Relaxed structures: Sc2AsS

Films of Sc2AsS with (11-20) faces were cut to different thicknesses. Each has the bulk's composition, and bare surfaces. Indices refer to the conventional cell of the ordered crystal (R-3m). On the cubic axes of the simpler crystal in which S and As aren't told apart, (11-20) is of the type {110}. The in-plane lattice was held at the bulk's, and all atoms relaxed.

Sc2AsS (R-3m), relaxed in r2SCAN+D3(BJ)-ATM:
{"group": "R-3m", "cell": {"a": 3.769, "c": 18.412}, "sites": [["As", "3a", 0, 0, 0], ["S", "3b", 0, 0, 0.5], ["Sc", "6c", 0, 0, 0.2493]]}

The (11-20) surface of Sc2AsS (R-3m), 3.7 Å film, relaxed in r2SCAN:
8
Lattice="6.5417 0.0007 0 -2.1908 6.1792 0 0 0 14.8698" pbc="T T F"
As -1.095 3.09 6.196
S 3.271 0 6.464
Sc 1.077 1.501 6.879
Sc 3.274 4.679 6.879
Sc 4.369 1.589 7.991
Sc -0.018 4.591 7.991
S 2.175 3.09 8.406
As 0 0 8.674

The (11-20) surface of Sc2AsS (R-3m), 3.7 Å film, relaxed in PBEsol:
8
Lattice="6.461 0 0 -2.1644 6.1047 0 0 0 14.8698" pbc="T T F"
As -1.082 3.052 6.193
S 3.231 0 6.465
Sc 1.071 1.476 6.872
Sc 3.226 4.628 6.872
Sc 4.308 1.576 7.998
Sc -0.011 4.529 7.998
S 2.148 3.052 8.405
As 0 0 8.676

The (11-20) surface of Sc2AsS (R-3m), 3.7 Å film, relaxed in r2SCAN+D3(BJ)-ATM:
8
Lattice="6.5115 0.0001 0 -2.1812 6.1521 0 0 0 14.8698" pbc="T T F"
As -1.091 3.076 6.192
S 3.256 0 6.459
Sc 1.074 1.493 6.874
Sc 3.257 4.659 6.874
Sc 4.347 1.583 7.995
Sc -0.017 4.569 7.995
S 2.165 3.076 8.411
As 0 0 8.678

The (11-20) surface of Sc2AsS (R-3m), 5.6 Å film, relaxed in r2SCAN:
12
Lattice="6.5417 0.0007 0 -2.1908 6.1792 0 0 0 16.7395" pbc="T T F"
As -1.095 3.09 6.287
S 3.271 0 6.544
Sc 1.134 1.591 6.673
Sc 3.217 4.589 6.673
As 0 0 8.37
Sc 4.375 1.577 8.37
S 2.175 3.09 8.37
Sc -0.024 4.603 8.37
Sc 1.134 1.591 10.066
Sc 3.217 4.589 10.066
S 3.271 0 10.196
As -1.095 3.09 10.453

The (11-20) surface of Sc2AsS (R-3m), 5.6 Å film, relaxed in PBEsol:
12
Lattice="6.461 0 0 -2.1644 6.1047 0 0 0 16.7395" pbc="T T F"
As -1.082 3.052 6.288
S 3.231 0 6.552
Sc 1.131 1.561 6.681
Sc 3.166 4.544 6.681
As 0 0 8.37
Sc 4.308 1.563 8.37
S 2.148 3.052 8.37
Sc -0.012 4.542 8.37
Sc 1.131 1.561 10.059
Sc 3.166 4.544 10.059
S 3.231 0 10.187
As -1.082 3.052 10.452

The (11-20) surface of Sc2AsS (R-3m), 5.6 Å film, relaxed in r2SCAN+D3(BJ)-ATM:
12
Lattice="6.5115 0.0001 0 -2.1812 6.1521 0 0 0 16.7395" pbc="T T F"
As -1.091 3.076 6.285
S 3.256 0 6.543
Sc 1.131 1.581 6.671
Sc 3.199 4.571 6.671
As 0 0 8.37
Sc 4.353 1.572 8.37
S 2.165 3.076 8.37
Sc -0.023 4.58 8.37
Sc 1.131 1.581 10.069
Sc 3.199 4.571 10.069
S 3.256 0 10.196
As -1.091 3.076 10.455

The (11-20) surface of Sc2AsS (R-3m), 7.5 Å film, relaxed in r2SCAN:
16
Lattice="6.5417 0.0007 0 -2.1908 6.1792 0 0 0 18.6093" pbc="T T F"
As -1.095 3.09 6.251
S 3.271 0 6.465
Sc 1.122 1.59 6.732
Sc 3.229 4.59 6.732
Sc 4.348 1.556 8.238
Sc 0.003 4.623 8.238
As 0 0 8.397
S 2.175 3.09 8.444
S 3.271 0 10.166
As -1.095 3.09 10.212
Sc 1.098 1.534 10.371
Sc 3.253 4.646 10.371
Sc 4.325 1.5 11.878
Sc 0.026 4.68 11.878
S 2.175 3.09 12.144
As 0 0 12.358

The (11-20) surface of Sc2AsS (R-3m), 7.5 Å film, relaxed in PBEsol:
16
Lattice="6.461 0 0 -2.1644 6.1047 0 0 0 18.6093" pbc="T T F"
As -1.082 3.052 6.276
S 3.231 0 6.475
Sc 1.123 1.568 6.754
Sc 3.174 4.537 6.754
Sc 4.277 1.532 8.261
Sc 0.02 4.573 8.261
As 0 0 8.413
S 2.148 3.052 8.464
S 3.231 0 10.146
As -1.082 3.052 10.196
Sc 1.102 1.521 10.348
Sc 3.195 4.584 10.348
Sc 4.256 1.484 11.855
Sc 0.04 4.62 11.855
S 2.148 3.052 12.134
As 0 0 12.334

The (11-20) surface of Sc2AsS (R-3m), 7.5 Å film, relaxed in r2SCAN+D3(BJ)-ATM:
16
Lattice="6.5115 0.0001 0 -2.1812 6.1521 0 0 0 18.6093" pbc="T T F"
As -1.091 3.076 6.253
S 3.256 0 6.465
Sc 1.12 1.582 6.733
Sc 3.21 4.57 6.733
Sc 4.326 1.549 8.244
Sc 0.004 4.603 8.244
As 0 0 8.401
S 2.165 3.076 8.449
S 3.256 0 10.16
As -1.091 3.076 10.209
Sc 1.095 1.527 10.365
Sc 3.235 4.625 10.365
Sc 4.301 1.494 11.876
Sc 0.029 4.658 11.876
S 2.165 3.076 12.144
As 0 0 12.356

The (11-20) surface of Sc2AsS (R-3m), 9.3 Å film, relaxed in r2SCAN:
20
Lattice="6.5417 0.0007 0 -2.1908 6.1792 0 0 0 20.4791" pbc="T T F"
As -1.095 3.09 6.263
S 3.271 0 6.514
Sc 1.13 1.594 6.703
Sc 3.22 4.586 6.703
Sc 4.369 1.571 8.269
Sc -0.018 4.608 8.269
As 0 0 8.36
S 2.175 3.09 8.398
S 3.271 0 10.24
Sc 1.121 1.578 10.24
As -1.095 3.09 10.24
Sc 3.23 4.602 10.24
As 0 0 12.119
S 2.175 3.09 12.081
Sc 4.369 1.571 12.21
Sc -0.018 4.608 12.21
Sc 1.13 1.594 13.776
Sc 3.22 4.586 13.776
S 3.271 0 13.965
As -1.095 3.09 14.216

The (11-20) surface of Sc2AsS (R-3m), 9.3 Å film, relaxed in PBEsol:
20
Lattice="6.461 0 0 -2.1644 6.1047 0 0 0 20.4791" pbc="T T F"
As -1.082 3.052 6.3
S 3.231 0 6.539
Sc 1.126 1.567 6.736
Sc 3.171 4.537 6.736
Sc 4.297 1.549 8.305
Sc 0 4.556 8.305
As 0 0 8.392
S 2.148 3.052 8.416
S 3.231 0 10.24
Sc 1.125 1.566 10.24
As -1.082 3.052 10.24
Sc 3.172 4.538 10.24
As 0 0 12.087
S 2.148 3.052 12.063
Sc 4.297 1.549 12.174
Sc 0 4.556 12.174
Sc 1.126 1.567 13.743
Sc 3.171 4.537 13.743
S 3.231 0 13.941
As -1.082 3.052 14.179

The (11-20) surface of Sc2AsS (R-3m), 9.3 Å film, relaxed in r2SCAN+D3(BJ)-ATM:
20
Lattice="6.5115 0.0001 0 -2.1812 6.1521 0 0 0 20.4791" pbc="T T F"
As -1.091 3.076 6.272
S 3.256 0 6.519
Sc 1.127 1.585 6.709
Sc 3.203 4.567 6.709
Sc 4.345 1.564 8.279
Sc -0.015 4.588 8.279
As 0 0 8.367
S 2.165 3.076 8.405
S 3.256 0 10.24
Sc 1.118 1.571 10.24
As -1.091 3.076 10.24
Sc 3.212 4.581 10.24
As 0 0 12.112
S 2.165 3.076 12.074
Sc 4.345 1.564 12.2
Sc -0.015 4.588 12.2
Sc 1.127 1.585 13.771
Sc 3.203 4.567 13.771
S 3.256 0 13.96
As -1.091 3.076 14.207
